Crystal record: LaGdB12 (Fm-3m)

This crystal was built from GdB6 (Pm-3m) by replacing 50% of the Gd by La in an ordered pattern.

We optimised the atoms and lattice with plane-wave PBEsol in VASP, keeping the symmetry. We then ran rSCAN (VASP) on the result. For comparison we relaxed it with the machine-learned potential PET-OMat-S.

Computing times, on virtual CPUs of a shared Intel Xeon server
Method | k-points | One run
PBEsol (VASP) | 8×8×8 | 4.1 min on 8 CPUs
rSCAN (VASP) | 8×8×8 | 34 min on 4 CPUs
PET-OMat-S | n/a | under 1 s on 1 CPU
One run is the wall time to compute the 14-atom cell from scratch, at fixed geometry with those k-points, plus any analysis of its bands, orbitals and charges, which differs between methods.

PBEsol: Without U the 4f levels lie too near the Fermi level. rSCAN: Without U the 4f levels lie too near the Fermi level. The density of states is a broadened average over interpolated bands, and can be 20% or more from the value at the Fermi level itself. The spins were started parallel, and another order may lie lower.

{"space_group": "Fm-3m (No. 225)", "abc_angstrom": [8.221, 8.221, 8.221], "angles": [90, 90, 90], "sites": [["B", "48g", 0.0996, 0.25, 0.25], ["La", "4a", 0, 0, 0], ["Gd", "4b", 0, 0, 0.5]]}

At 0 K, PET-OMat-S finds it unstable, with imaginary vibration at the zone centre (down to 55i cm⁻¹).

Property | PBEsol | PET-OMat-S | rSCAN
Formation energy (eV/atom) | −0.509 | −0.501 | n/a
Spin moment per atom (μB) | 0.48 | n/a | 0.49
Volume per atom (Å³) | 9.92 | 10.09 | n/a
Bulk modulus (GPa) | n/a | 164 | n/a
Density of states within 0.4 eV of E_F (states/eV per atom) | 0.36 | n/a | 0.19

It has no band gap in PBEsol, and the states at the Fermi level are mainly Gd f.